Monoclinic La8O8TeSSe2 from first principles

This crystal was built from La4O4SSe (P2/m; itself made from La2O2S by substitution) by replacing 50% of the S by Te in an ordered pattern.

Method
Structure relaxed by PBEsol in the program VASP. Also run on that structure: the hybrid HSE06@PBE (GPAW).

Computing times, on virtual CPUs of a shared server
Method | k-points | One run
PBEsol (VASP) | 3×3×3 | not given
LAK (VASP) | 3×3×3 | not given
HSE06@PBE (GPAW) | 2×2×2 | 16 min on 8 CPUs
One run is the wall time to compute the 20-atom cell from scratch, at fixed geometry with those k-points, plus any analysis of its bands, orbitals and charges, which differs between methods.

The HSE06@PBE k-mesh misses a band edge, which was reached by a step of 0.27 eV along the PBEsol bands. Spin-orbit coupling is left out of the properties listed below, though the crystal holds Te. The formation energy's elemental references include the S8 molecule.

Properties
Method | Band gap (eV) | Formation energy (eV/atom) | Volume per atom (Å³)
PBEsol | 2.12 | −3.126 | 20.36
HSE06@PBE | 3.35 | n/a | n/a

In PBEsol the gap is indirect; the valence edge is mainly Se p and Te p.

Stability
At 0 K, the machine-learned potential SevenNet-0 finds no imaginary vibration at the zone centre. Its PBEsol energy of mixing from La4O4SSe and La4O4TeSe in the P2/m structure is +11 meV/atom.

Structure
The crystal is monoclinic (C2/m). Its primitive cell in POSCAR format:
La8O8TeSSe2
1.0
-8.1104 0 0
-4.0552 7.1466 0.0024
4.0552 0.0034 -7.024
O Te S Se La
8 1 1 2 8
Direct
0.1054 0.1227 0.3335
0.6056 0.1227 0.334
0.396 0.876 0.1671
0.8952 0.876 0.1671
0.104 0.124 0.8329
0.6048 0.124 0.8329
0.8944 0.8773 0.666
0.3946 0.8773 0.6665
0.75 0.5 0
0.25 0.5 0
0.75 0.5 0.5
0.25 0.5 0.5
0.774 0.7896 0.3376
0.2724 0.7869 0.3316
0.7252 0.2089 0.1677
0.2336 0.2089 0.1677
0.7748 0.7911 0.8323
0.2664 0.7911 0.8323
0.2276 0.2131 0.6684
0.726 0.2104 0.6624